Relaxed structures: Cs5CuSbAs

In Cs5CuSbAs, every Cs atom was replaced by Na, K or Rb. Each began in the structure of Cs5CuSbAs, and the atoms and the lattice relaxed within its symmetry.

Cs5CuSbAs (R3m), relaxed in HSE06 (our DFT code):
{"group": "R3m", "cell": {"a": 6.384, "c": 28.986}, "sites": [["As", "3a", 0, 0, 0.5861], ["Cs", "3a", 0, 0, 0.1389], ["Cs", "3a", 0, 0, 0.2805], ["Cs", "3a", 0, 0, 0.7122], ["Cs", "3a", 0, 0, 0.8595], ["Cs", "3a", 0, 0, 0.9988], ["Cu", "3a", 0, 0, 0.5061], ["Sb", "3a", 0, 0, 0.4179]]}

Cs5CuSbAs (R3m), relaxed in optPBE-vdW (VASP):
{"group": "R3m", "cell": {"a": 6.391, "c": 29.042}, "sites": [["As", "3a", 0, 0, 0.5869], ["Cs", "3a", 0, 0, 0.1392], ["Cs", "3a", 0, 0, 0.2798], ["Cs", "3a", 0, 0, 0.713], ["Cs", "3a", 0, 0, 0.8591], ["Cs", "3a", 0, 0, 0.9986], ["Cu", "3a", 0, 0, 0.5062], ["Sb", "3a", 0, 0, 0.4172]]}

Cs5CuSbAs (R3m), relaxed in r2SCAN+D3(BJ)+SOC (our DFT code):
{"group": "R3m", "cell": {"a": 6.297, "c": 28.479}, "sites": [["As", "3a", 0, 0, 0.4137], ["Cs", "3a", 0, 0, 0.0015], ["Cs", "3a", 0, 0, 0.1421], ["Cs", "3a", 0, 0, 0.2876], ["Cs", "3a", 0, 0, 0.7198], ["Cs", "3a", 0, 0, 0.8593], ["Cu", "3a", 0, 0, 0.4938], ["Sb", "3a", 0, 0, 0.5822]]}

Cs5CuSbAs (R3m), relaxed in rev-vdW-DF2 (CP2K):
{"group": "R3m", "cell": {"a": 6.367, "c": 28.91}, "sites": [["As", "3a", 0, 0, 0.5874], ["Cs", "3a", 0, 0, 0.1396], ["Cs", "3a", 0, 0, 0.2798], ["Cs", "3a", 0, 0, 0.7131], ["Cs", "3a", 0, 0, 0.858], ["Cs", "3a", 0, 0, 0.9979], ["Cu", "3a", 0, 0, 0.5068], ["Sb", "3a", 0, 0, 0.4174]]}

Na5CuSbAs (R3m), relaxed in PBEsol (our DFT code):
{"group": "R3m", "cell": {"a": 5.151, "c": 25.304}, "sites": [["As", "3a", 0, 0, 0.4045], ["Cu", "3a", 0, 0, 0.4937], ["Na", "3a", 0, 0, 0.0012], ["Na", "3a", 0, 0, 0.1287], ["Na", "3a", 0, 0, 0.2852], ["Na", "3a", 0, 0, 0.7231], ["Na", "3a", 0, 0, 0.8724], ["Sb", "3a", 0, 0, 0.5911]]}

Na5CuSbAs (R3m), relaxed in r2SCAN (our DFT code):
{"group": "R3m", "cell": {"a": 5.156, "c": 25.472}, "sites": [["As", "3a", 0, 0, 0.4049], ["Cu", "3a", 0, 0, 0.4937], ["Na", "3a", 0, 0, 0.001], ["Na", "3a", 0, 0, 0.1278], ["Na", "3a", 0, 0, 0.2862], ["Na", "3a", 0, 0, 0.7224], ["Na", "3a", 0, 0, 0.873], ["Sb", "3a", 0, 0, 0.5909]]}

Na5CuSbAs (R3m), relaxed in optPBE-vdW (VASP):
{"group": "R3m", "cell": {"a": 5.187, "c": 25.82}, "sites": [["As", "3a", 0, 0, 0.4044], ["Cu", "3a", 0, 0, 0.494], ["Na", "3a", 0, 0, 0.001], ["Na", "3a", 0, 0, 0.1268], ["Na", "3a", 0, 0, 0.2856], ["Na", "3a", 0, 0, 0.7228], ["Na", "3a", 0, 0, 0.8737], ["Sb", "3a", 0, 0, 0.5918]]}

Na5CuSbAs (R3m), relaxed in r2SCAN+D3(BJ)+SOC (our DFT code):
{"group": "R3m", "cell": {"a": 5.096, "c": 25.199}, "sites": [["As", "3a", 0, 0, 0.4045], ["Cu", "3a", 0, 0, 0.4938], ["Na", "3a", 0, 0, 0.0012], ["Na", "3a", 0, 0, 0.1281], ["Na", "3a", 0, 0, 0.286], ["Na", "3a", 0, 0, 0.7225], ["Na", "3a", 0, 0, 0.8725], ["Sb", "3a", 0, 0, 0.5915]]}

K5CuSbAs (R3m), relaxed in PBEsol (our DFT code):
{"group": "R3m", "cell": {"a": 5.774, "c": 27.059}, "sites": [["As", "3a", 0, 0, 0.4094], ["Cu", "3a", 0, 0, 0.4935], ["K", "3a", 0, 0, 0.0015], ["K", "3a", 0, 0, 0.1368], ["K", "3a", 0, 0, 0.2867], ["K", "3a", 0, 0, 0.7209], ["K", "3a", 0, 0, 0.8653], ["Sb", "3a", 0, 0, 0.5858]]}

K5CuSbAs (R3m), relaxed in r2SCAN (our DFT code):
{"group": "R3m", "cell": {"a": 5.818, "c": 27.267}, "sites": [["As", "3a", 0, 0, 0.4098], ["Cu", "3a", 0, 0, 0.4934], ["K", "3a", 0, 0, 0.0016], ["K", "3a", 0, 0, 0.1373], ["K", "3a", 0, 0, 0.2872], ["K", "3a", 0, 0, 0.7206], ["K", "3a", 0, 0, 0.8647], ["Sb", "3a", 0, 0, 0.5854]]}

K5CuSbAs (R3m), relaxed in optPBE-vdW (VASP):
{"group": "R3m", "cell": {"a": 5.841, "c": 27.558}, "sites": [["As", "3a", 0, 0, 0.591], ["Cu", "3a", 0, 0, 0.5064], ["K", "3a", 0, 0, 0.1342], ["K", "3a", 0, 0, 0.2788], ["K", "3a", 0, 0, 0.7135], ["K", "3a", 0, 0, 0.864], ["K", "3a", 0, 0, 0.9985], ["Sb", "3a", 0, 0, 0.4135]]}

K5CuSbAs (R3m), relaxed in r2SCAN+D3(BJ)+SOC (our DFT code):
{"group": "R3m", "cell": {"a": 5.752, "c": 26.992}, "sites": [["As", "3a", 0, 0, 0.5906], ["Cu", "3a", 0, 0, 0.5065], ["K", "3a", 0, 0, 0.1359], ["K", "3a", 0, 0, 0.2794], ["K", "3a", 0, 0, 0.7129], ["K", "3a", 0, 0, 0.8625], ["K", "3a", 0, 0, 0.9984], ["Sb", "3a", 0, 0, 0.414]]}

Rb5CuSbAs (R3m), relaxed in PBEsol (our DFT code):
{"group": "R3m", "cell": {"a": 6.012, "c": 27.758}, "sites": [["As", "3a", 0, 0, 0.5884], ["Cu", "3a", 0, 0, 0.5063], ["Rb", "3a", 0, 0, 0.1373], ["Rb", "3a", 0, 0, 0.2795], ["Rb", "3a", 0, 0, 0.7129], ["Rb", "3a", 0, 0, 0.861], ["Rb", "3a", 0, 0, 0.9987], ["Sb", "3a", 0, 0, 0.4159]]}

Rb5CuSbAs (R3m), relaxed in r2SCAN (our DFT code):
{"group": "R3m", "cell": {"a": 6.08, "c": 28.014}, "sites": [["As", "3a", 0, 0, 0.412], ["Cu", "3a", 0, 0, 0.4935], ["Rb", "3a", 0, 0, 0.0014], ["Rb", "3a", 0, 0, 0.1402], ["Rb", "3a", 0, 0, 0.2875], ["Rb", "3a", 0, 0, 0.7202], ["Rb", "3a", 0, 0, 0.8615], ["Sb", "3a", 0, 0, 0.5835]]}

Rb5CuSbAs (R3m), relaxed in optPBE-vdW (VASP):
{"group": "R3m", "cell": {"a": 6.108, "c": 28.312}, "sites": [["As", "3a", 0, 0, 0.5889], ["Cu", "3a", 0, 0, 0.5063], ["Rb", "3a", 0, 0, 0.1369], ["Rb", "3a", 0, 0, 0.2792], ["Rb", "3a", 0, 0, 0.7134], ["Rb", "3a", 0, 0, 0.8613], ["Rb", "3a", 0, 0, 0.9986], ["Sb", "3a", 0, 0, 0.4154]]}

Rb5CuSbAs (R3m), relaxed in r2SCAN+D3(BJ)+SOC (our DFT code):
{"group": "R3m", "cell": {"a": 6.013, "c": 27.744}, "sites": [["As", "3a", 0, 0, 0.4116], ["Cu", "3a", 0, 0, 0.4937], ["Rb", "3a", 0, 0, 0.0015], ["Rb", "3a", 0, 0, 0.1404], ["Rb", "3a", 0, 0, 0.2874], ["Rb", "3a", 0, 0, 0.7203], ["Rb", "3a", 0, 0, 0.8611], ["Sb", "3a", 0, 0, 0.5841]]}

Rb5CuSbAs (R3m), relaxed in rev-vdW-DF2 (CP2K):
{"group": "R3m", "cell": {"a": 6.085, "c": 28.204}, "sites": [["As", "3a", 0, 0, 0.4103], ["Cu", "3a", 0, 0, 0.4927], ["Rb", "3a", 0, 0, 0.0023], ["Rb", "3a", 0, 0, 0.1399], ["Rb", "3a", 0, 0, 0.2866], ["Rb", "3a", 0, 0, 0.7211], ["Rb", "3a", 0, 0, 0.8629], ["Sb", "3a", 0, 0, 0.5841]]}

Rb5CuSbAs (R3m), held on the lattice of Cs5CuSbAs, relaxed in HSE06 (our DFT code):
{"group": "R3m", "cell": {"a": 6.385, "c": 28.988}, "sites": [["As", "3a", 0, 0, 0.5874], ["Cu", "3a", 0, 0, 0.507], ["Rb", "3a", 0, 0, 0.1347], ["Rb", "3a", 0, 0, 0.2803], ["Rb", "3a", 0, 0, 0.7125], ["Rb", "3a", 0, 0, 0.8617], ["Rb", "3a", 0, 0, 0.9982], ["Sb", "3a", 0, 0, 0.4181]]}

Rb5CuSbAs (R3m), held on the lattice of Cs5CuSbAs, relaxed in PBEsol (our DFT code):
{"group": "R3m", "cell": {"a": 6.235, "c": 28.298}, "sites": [["As", "3a", 0, 0, 0.4122], ["Cu", "3a", 0, 0, 0.4932], ["Rb", "3a", 0, 0, 0.0016], ["Rb", "3a", 0, 0, 0.1392], ["Rb", "3a", 0, 0, 0.2873], ["Rb", "3a", 0, 0, 0.72], ["Rb", "3a", 0, 0, 0.8639], ["Sb", "3a", 0, 0, 0.5826]]}

Rb5CuSbAs (R3m), held on the lattice of Cs5CuSbAs, relaxed in r2SCAN (our DFT code):
{"group": "R3m", "cell": {"a": 6.359, "c": 28.738}, "sites": [["As", "3a", 0, 0, 0.4128], ["Cu", "3a", 0, 0, 0.4929], ["Rb", "3a", 0, 0, 0.0017], ["Rb", "3a", 0, 0, 0.1402], ["Rb", "3a", 0, 0, 0.2878], ["Rb", "3a", 0, 0, 0.7197], ["Rb", "3a", 0, 0, 0.8632], ["Sb", "3a", 0, 0, 0.5817]]}

Rb5CuSbAs (R3m), held on the lattice of Cs5CuSbAs, relaxed in optPBE-vdW (VASP):
{"group": "R3m", "cell": {"a": 6.391, "c": 29.041}, "sites": [["As", "3a", 0, 0, 0.5881], ["Cu", "3a", 0, 0, 0.5069], ["Rb", "3a", 0, 0, 0.1356], ["Rb", "3a", 0, 0, 0.2797], ["Rb", "3a", 0, 0, 0.7131], ["Rb", "3a", 0, 0, 0.8613], ["Rb", "3a", 0, 0, 0.9983], ["Sb", "3a", 0, 0, 0.4171]]}

Rb5CuSbAs (R3m), held on the lattice of Cs5CuSbAs, relaxed in r2SCAN+D3(BJ)+SOC (our DFT code):
{"group": "R3m", "cell": {"a": 6.297, "c": 28.48}, "sites": [["As", "3a", 0, 0, 0.5876], ["Cu", "3a", 0, 0, 0.5069], ["Rb", "3a", 0, 0, 0.1373], ["Rb", "3a", 0, 0, 0.2802], ["Rb", "3a", 0, 0, 0.7124], ["Rb", "3a", 0, 0, 0.8598], ["Rb", "3a", 0, 0, 0.9983], ["Sb", "3a", 0, 0, 0.4176]]}
